Relaxed structures: SnGeSi

Films of SnGeSi with (001) faces were cut to different thicknesses. Hydrogen caps every broken bond. Indices refer to the conventional cell of the ordered crystal (C2/m). The in-plane lattice was held at the bulk's, and all atoms relaxed.

The (001) surface of SnGeSi (C2/m), 5.3 Å film, hydrogen-capped, relaxed in PBEsol (GPAW):
12
Lattice="4.1715 0 0 -2.0858 6.8521 0 0 0 20.9001" pbc="T T F"
H 2.086 2.874 6.795
H 2.086 5.61 7.318
Sn 2.086 4.054 8.051
H 0 0.687 8.476
Si 0 3.676 9.492
Ge 0 1.31 9.911
Ge 2.086 0.524 10.989
Si 0 5.01 11.408
H 2.086 1.148 12.424
Sn 2.086 4.633 12.85
H 2.086 3.076 13.583
H 2.086 5.813 14.105

The (001) surface of SnGeSi (C2/m), 16.0 Å film, hydrogen-capped, relaxed in PBEsol (GPAW):
24
Lattice="4.1715 0 0 -2.0858 6.8521 0 0 0 31.5489" pbc="T T F"
H 2.086 2.873 6.798
H 2.086 5.613 7.325
Sn 2.086 4.053 8.055
H 0 0.669 8.486
Si 0 3.678 9.501
Ge 0 1.306 9.922
Ge 2.086 0.535 11.041
Si 0 5.014 11.426
Sn 2.086 4.461 12.836
Sn 2.086 1.708 13.397
Si 0 1.164 14.81
Ge 2.086 5.638 15.198
Ge 0 4.883 16.351
Si 0 2.505 16.739
Sn 2.086 1.961 18.152
Sn 0 6.06 18.713
Si 2.086 5.507 20.123
Ge 2.086 3.134 20.508
Ge 0 2.363 21.627
Si 2.086 6.843 22.048
H 0 3 23.063
Sn 0 6.468 23.494
H 0 4.908 24.223
H 2.086 0.796 24.751
